CaPb2Te3 (P-3m1)

The starting structure is a calculated one from the Open Quantum Materials Database.

The geometry is from HSE06 (our DFT code, 420 eV cutoff) under symmetry constraints. Single-point runs followed with r2SCAN+SOC (our DFT code). Values from r2SCAN (our DFT code) and the machine-learned potential PET-MAD-S 1.6 follow a separate relaxation.

Computing times, on virtual CPUs of a shared AMD EPYC server
Method | k-points | One run
HSE06 (our DFT code) | 7×7×2 | 42 s on 2 CPUs
HSE06 (VASP) | 5×5×2 | not given
r2SCAN (our DFT code) | 7×7×2 | 28 s on 1 CPU
r2SCAN+SOC (our DFT code) | 7×7×2 | 50 s on 1 CPU
HISS (our DFT code) | 4×4×1 | 36 s on 1 CPU
PET-MAD-S 1.6 | n/a | under 1 s on 1 CPU
One run is the wall time to compute the 6-atom cell from scratch, at fixed geometry with those k-points, plus any analysis of its bands, orbitals and charges, which differs between methods. Semilocal runs correct the energies, forces and stresses of HSE06 (VASP) for a coarse k-mesh, and a single run's time leaves them out.

data_CaPb2Te3
_symmetry_space_group_name_H-M 'P-3m1'
_symmetry_Int_Tables_number 164
_cell_length_a 4.581
_cell_length_b 4.581
_cell_length_c 11.264
_cell_angle_alpha 90
_cell_angle_beta 90
_cell_angle_gamma 120
loop_
_atom_site_label
_atom_site_fract_x
_atom_site_fract_y
_atom_site_fract_z
Ca1 0 0 0
Te1 0 0 0.5
Te2 0.3333 0.6667 0.1611
Pb1 0.6667 0.3333 0.3318

Ca has 6 Te at 3.21 Å.

Property | Method and value
Band gap (eV) | HSE06 gives 1.62, r2SCAN gives 1.51, r2SCAN+SOC gives 0.57
Formation energy (eV/atom) | HSE06 gives −0.911, r2SCAN gives −0.965, PET-MAD-S 1.6 gives −0.973
Volume per atom (Å³) | HSE06 gives 34.12, r2SCAN gives 34.30, PET-MAD-S 1.6 gives 34.27
Bulk modulus (GPa) | PET-MAD-S 1.6 gives 40
Harmonic-mean electron mass (m_e) | r2SCAN gives 0.202, r2SCAN+SOC gives 0.100
Harmonic-mean hole mass (m_e) | r2SCAN gives 0.21, r2SCAN+SOC gives 0.12
Shear modulus (GPa) | PET-MAD-S 1.6 gives 22
Debye temperature from elasticity (K) | PET-MAD-S 1.6 gives 184

In HSE06 the gap is direct; the valence edge is mainly Te p and Pb s; the conduction edge is mainly Pb p and Te s.

At 0 K, PBEsol in our DFT code finds no imaginary vibration at the zone centre.